Relaxed structures: SrCuMnTe3

One point defect at a time was put into SrCuMnTe3: Mn-on-Cu antisite; Te vacancy (next to 3 Cu and 1 Mn). The perfect cell has 24 atoms. Its lattice was held, and the atoms relaxed.

SrCuMnTe3 (P21/m), spin-polarized, relaxed in PBEsol:
{"group": "P2_1/m", "cell": {"a": 8.411, "b": 4.129, "c": 9.296, "beta": 104.6}, "sites": [["Cu", "2e", 0.0671, 0.75, 0.5799], ["Mn", "2e", 0.3262, 0.25, 0.8451], ["Sr", "2e", 0.1896, 0.75, 0.2574], ["Te", "2e", 0.1145, 0.75, 0.8731], ["Te", "2e", 0.2497, 0.25, 0.5438], ["Te", "2e", 0.4459, 0.25, 0.1469]]}

A neutral Mn-on-Cu antisite in SrCuMnTe3 (P21/m), 24-atom cell, spin-polarized, relaxed in PBEsol:
24
Lattice="0 -8.2573 0 8.411 0 -0.0354 -2.3047 4.1287 9.0061" pbc="T T T"
Te 7.166 -7.232 1.108
Te 7.166 -3.089 1.108
Mn 5.31 -5.161 1.298
Te 3.402 -7.23 1.37
Te 3.402 -3.092 1.37
Mn 5.317 -1.032 1.368
Sr 1.021 -5.161 2.23
Sr 1.005 -1.032 2.273
Cu 6.87 -3.067 3.736
Cu 6.87 1.002 3.736
Te 5.298 -5.161 4.092
Te 5.227 -1.032 4.087
Te 0.862 -3.063 4.861
Te 0.862 0.998 4.861
Cu -0.811 -1.032 5.214
Mn -0.699 -5.161 5.28
Sr 5.061 -3.086 6.68
Sr 5.061 1.022 6.68
Te 2.713 -1.032 7.575
Mn 0.826 -3.064 7.669
Mn 0.826 0.999 7.669
Te 2.689 3.096 7.655
Te -1.064 -1.032 7.835
Te -1.106 3.096 7.892

A neutral Te vacancy (next to 3 Cu and 1 Mn) in SrCuMnTe3 (P21/m), 24-atom cell, spin-polarized, relaxed in PBEsol:
23
Lattice="0 -8.2573 0 8.411 0 -0.0354 -2.3047 4.1287 9.0061" pbc="T T T"
Te 7.148 -7.228 1.144
Te 7.148 -3.094 1.144
Mn 5.337 -5.161 1.242
Te 3.457 -7.17 1.371
Te 3.457 -3.151 1.371
Mn 5.317 -1.032 1.355
Sr 0.949 -5.161 2.356
Sr 1.084 -1.032 2.351
Cu 6.874 -3.062 3.724
Cu 6.874 0.998 3.724
Te 5.21 -1.032 4.085
Te 0.76 -3.124 4.921
Te 0.76 1.059 4.921
Cu -0.922 -5.161 5.152
Cu -0.809 -1.032 5.259
Sr 5.165 -3.103 6.643
Sr 5.165 1.039 6.643
Te 2.752 -1.032 7.546
Mn 0.821 -3.091 7.629
Mn 0.821 1.027 7.629
Te 2.711 3.096 7.6
Te -1.019 -1.032 7.9
Te -1.043 3.096 7.86
